Relaxed structures: Hf2Ti2C3N

Biaxial strain was applied to Hf2Ti2C3N in the (0001) plane. Positive strain is tensile. Indices refer to the conventional cell of the ordered crystal (R-3m). The atoms and the rest of the lattice relaxed, so that the only stress is the imposed one.

Hf2Ti2C3N (R-3m), relaxed in r2SCAN (VASP):
{"group": "R-3m", "cell": {"a": 3.17, "c": 30.731}, "sites": [["C", "3b", 0, 0, 0.5], ["C", "6c", 0, 0, 0.2476], ["Hf", "6c", 0, 0, 0.3785], ["N", "3a", 0, 0, 0], ["Ti", "6c", 0, 0, 0.1277]]}

Hf2Ti2C3N (R-3m), relaxed in RPBE (SIESTA):
{"group": "R-3m", "cell": {"a": 3.202, "c": 31.041}, "sites": [["C", "3b", 0, 0, 0.5], ["C", "6c", 0, 0, 0.2472], ["Hf", "6c", 0, 0, 0.3788], ["N", "3a", 0, 0, 0], ["Ti", "6c", 0, 0, 0.1278]]}

Hf2Ti2C3N (R-3m), -1% biaxial strain in the (0001) plane, relaxed in PBEsol (VASP):
{"group": "R-3m", "cell": {"a": 3.116, "c": 30.659}, "sites": [["C", "3b", 0, 0, 0.5], ["C", "6c", 0, 0, 0.2468], ["Hf", "6c", 0, 0, 0.3784], ["N", "3a", 0, 0, 0], ["Ti", "6c", 0, 0, 0.1276]]}

Hf2Ti2C3N (R-3m), +1% biaxial strain in the (0001) plane, relaxed in PBEsol (VASP):
{"group": "R-3m", "cell": {"a": 3.179, "c": 30.343}, "sites": [["C", "3b", 0, 0, 0.5], ["C", "6c", 0, 0, 0.2471], ["Hf", "6c", 0, 0, 0.3785], ["N", "3a", 0, 0, 0], ["Ti", "6c", 0, 0, 0.1277]]}

Hf2Ti2C3N (R-3m), +2% biaxial strain in the (0001) plane, relaxed in PBEsol (VASP):
{"group": "R-3m", "cell": {"a": 3.211, "c": 30.188}, "sites": [["C", "3b", 0, 0, 0.5], ["C", "6c", 0, 0, 0.2473], ["Hf", "6c", 0, 0, 0.3785], ["N", "3a", 0, 0, 0], ["Ti", "6c", 0, 0, 0.1277]]}

Hf2Ti2C3N (R-3m), +2% biaxial strain in the (0001) plane, relaxed in r2SCAN (VASP):
{"group": "R-3m", "cell": {"a": 3.233, "c": 30.454}, "sites": [["C", "3b", 0, 0, 0.5], ["C", "6c", 0, 0, 0.2479], ["Hf", "6c", 0, 0, 0.3786], ["N", "3a", 0, 0, 0], ["Ti", "6c", 0, 0, 0.1277]]}

Hf2Ti2C3N (R-3m), +2% biaxial strain in the (0001) plane, relaxed in RPBE (SIESTA):
{"group": "R-3m", "cell": {"a": 3.265, "c": 30.76}, "sites": [["C", "3b", 0, 0, 0.5], ["C", "6c", 0, 0, 0.2475], ["Hf", "6c", 0, 0, 0.3789], ["N", "3a", 0, 0, 0], ["Ti", "6c", 0, 0, 0.1279]]}

Hf2Ti2C3N (R-3m), +2% biaxial strain in the (0001) plane, other dimensions held, relaxed in PBEsol (VASP):
{"group": "R-3m", "cell": {"a": 3.211, "c": 30.499}, "sites": [["C", "3b", 0, 0, 0.5], ["C", "6c", 0, 0, 0.2473], ["Hf", "6c", 0, 0, 0.3785], ["N", "3a", 0, 0, 0], ["Ti", "6c", 0, 0, 0.1277]]}
